Relaxed structures: BiSb3Se3Te3

One point defect at a time was put into BiSb3Se3Te3: Sb vacancy (site 1 of 3); Te interstitial. The perfect cell has 30 atoms. Its lattice was held, and the atoms relaxed.

BiSb3Se3Te3 (Cm), relaxed in PBE+D3(BJ) (VASP):
{"group": "Cm", "cell": {"a": 7.241, "b": 4.181, "c": 19.472, "beta": 97.12}, "sites": [["Bi", "2a", 0.202, 0, 0.6055], ["Sb", "2a", 0.1974, 0.5, 0.093], ["Sb", "2a", 0.2972, 0.5, 0.3915], ["Sb", "2a", 0.3032, 0, 0.9093], ["Se", "2a", 0.0004, 0, 0.0012], ["Se", "2a", 0.1047, 0, 0.3152], ["Se", "2a", 0.396, 0.5, 0.6867], ["Te", "2a", 0.1061, 0.5, 0.819], ["Te", "2a", 0.3946, 0, 0.1835], ["Te", "2a", 0.4984, 0, 0.4951]]}

A neutral Sb vacancy (site 1 of 3) in BiSb3Se3Te3 (Cm), 30-atom cell, relaxed in PBE+D3(BJ) (VASP):
29
Lattice="-6.2709 -3.6205 0 6.2709 -3.6205 0 2.0903 1.2068 19.3222" pbc="T T T"
Sb -4.164 -2.404 1.601
Sb 0.026 -2.409 1.588
Sb 4.198 -2.393 1.588
Te 0.013 -4.816 3.369
Te -2.062 -1.19 3.412
Te 2.106 -1.202 3.369
Se -2.11 -3.629 6.084
Se 2.074 -3.633 6.084
Se -0.022 -0.013 6.074
Bi -4.198 -2.424 7.667
Bi -0.015 -2.42 7.661
Bi 4.168 -2.424 7.661
Te -0.013 -4.825 9.828
Te -2.118 -1.223 9.82
Te 2.086 -1.219 9.828
Sb -0.016 -0.009 11.849
Sb -2.097 -3.624 11.859
Sb 2.084 -3.624 11.859
Se -4.206 -2.428 13.343
Se -0.009 -2.413 13.354
Se 4.177 -2.422 13.354
Te -1.997 -1.153 15.816
Te 0.015 -4.953 15.87
Te 1.989 -1.131 15.87
Sb -2.076 -3.608 17.369
Sb 2.108 -3.614 17.369
Se 0.011 -2.443 19.246
Se 4.161 -2.39 19.246
Se -4.111 -2.373 19.256

A neutral Te interstitial in BiSb3Se3Te3 (Cm), 30-atom cell, relaxed in PBE+D3(BJ) (VASP):
31
Lattice="-6.2709 -3.6205 0 6.2709 -3.6205 0 2.0903 1.2068 19.3222" pbc="T T T"
Sb -1.879 -5.854 1.49
Sb 2.271 -5.803 1.484
Sb 0.209 -2.258 1.517
Te 4.415 -4.666 3.191
Te -3.975 -4.537 3.173
Te 0.135 -4.699 3.288
Te 1.54 -2.657 5.739
Se 2.813 -4.909 5.836
Se 6.124 -3.688 6.328
Se -2.108 -3.828 6.397
Bi 3.888 -2.64 7.754
Bi -4.389 -2.722 7.965
Bi -0.312 -2.499 8.039
Te -0.193 -4.974 9.907
Te 3.943 -4.892 10.048
Te 1.978 -1.404 10.052
Sb -2.268 -3.729 11.935
Sb -0.174 -0.133 11.937
Sb 1.891 -3.754 11.966
Se -4.31 -2.532 13.39
Se -0.145 -2.461 13.4
Se 4.057 -2.496 13.383
Te 0.111 -4.722 15.696
Te 4.272 -4.721 15.685
Te 2.194 -1.118 15.69
Sb -1.962 -3.496 17.407
Sb 2.221 -3.497 17.411
Sb 6.399 -3.504 17.406
Se 2.223 -5.915 19.129
Se 0.136 -2.265 19.129
Se 4.342 -2.241 19.093
